Crystal record: Zr3MoRh2 (P4/mmm)

The starting structure is a calculated one from the Alexandria database (agm003439329).

Method
Our DFT code relaxed the cell in r2SCAN, with our DFT code's soft PAW datasets, plane waves to 500 eV, Gaussian smearing of 0.1 eV. A copy was also relaxed with PBEsol (our DFT code).

Computing times, on virtual CPUs of a shared AMD EPYC server
Method | k-points | One run
r2SCAN (our DFT code) | 11×11×4 | 26 s on 1 CPU
PBEsol (our DFT code) | 11×11×4 | 27 s on 1 CPU
mBEEF (VASP) | 11×11×4 | not given
TPSS (VASP) | 11×11×4 | not given
HSE06 (our DFT code) | 9×9×3 | 32 s on 4 CPUs
PBEsol+DMFT (w2dynamics) | 12×12×4 | not given
One run is the wall time to compute the 6-atom cell from scratch, at fixed geometry with those k-points, plus any analysis of its bands, orbitals and charges, which differs between methods. DMFT's k-points and times are for primitive cells, which can have fewer atoms, and one run covers its bands and all the iterations of its loop.

The plasma energy is the unscreened one, from the bands' slopes on the Fermi surface, which was sampled on a fine grid of its own, and not on the k-mesh. It is not the plasmon's energy, which is shifted by transitions between bands. Among metals that have been measured, Drude fits to optical data mostly come within 10% of such values for simple and noble metals. They are up to about 40% lower for transition metals and their compounds, and lower still for strongly correlated ones. The mean over directions is a root mean square. The resistivity is only the part that phonons cause in a perfect, ordered crystal, by the Boltzmann equation with harmonic phonons and no thermal expansion. In tests, half of 74 compounds measured 1.1 to 2 times r2SCAN's value, or 1.2 to 2.1 times PBEsol's, in part from their defects. A quarter measured more, carbides often several times as much, and a few about a third less than was computed. The mean over directions is the inverse of the mean conductivity, and is near a polycrystal's value.

Properties
Formation energy (eV/atom): r2SCAN gives −0.602, PBEsol gives −0.561
Volume per atom (Å³): r2SCAN gives 17.95, PBEsol gives 17.47
Resistivity from phonons at 300 K (mean over directions), in μΩ cm: r2SCAN gives 24.8, PBEsol gives 24.8
Drude plasma energy (mean over directions), in eV: r2SCAN gives 4.33, PBEsol gives 4.35

It has no band gap in r2SCAN, and the states at the Fermi level are mainly Zr d, Mo d and Rh d. It has none in HSE06 either. Dynamical mean-field theory (PBEsol+DMFT in w2dynamics; U = 3.2 eV and J = 0.53 eV on Mo d; U = 4.5 eV and J = 0.67 eV on Rh d) describes the paramagnet at 600 K. Such results depend on U and J. The paramagnet is a Fermi liquid. It has a mass enhancement of 1.1 and no large unscreened d moment.

Stability
At 0 K, r2SCAN finds no imaginary vibration in a supercell of 192 atoms.

Structure
data_Zr3MoRh2
_symmetry_space_group_name_H-M 'P4/mmm'
_symmetry_Int_Tables_number 123
_cell_length_a 3.318
_cell_length_b 3.318
_cell_length_c 9.783
_cell_angle_alpha 90
_cell_angle_beta 90
_cell_angle_gamma 90
loop_
_atom_site_label
_atom_site_fract_x
_atom_site_fract_y
_atom_site_fract_z
Zr1 0 0 0
Zr2 0 0 0.3351
Mo1 0.5 0.5 0.5
Rh1 0.5 0.5 0.1577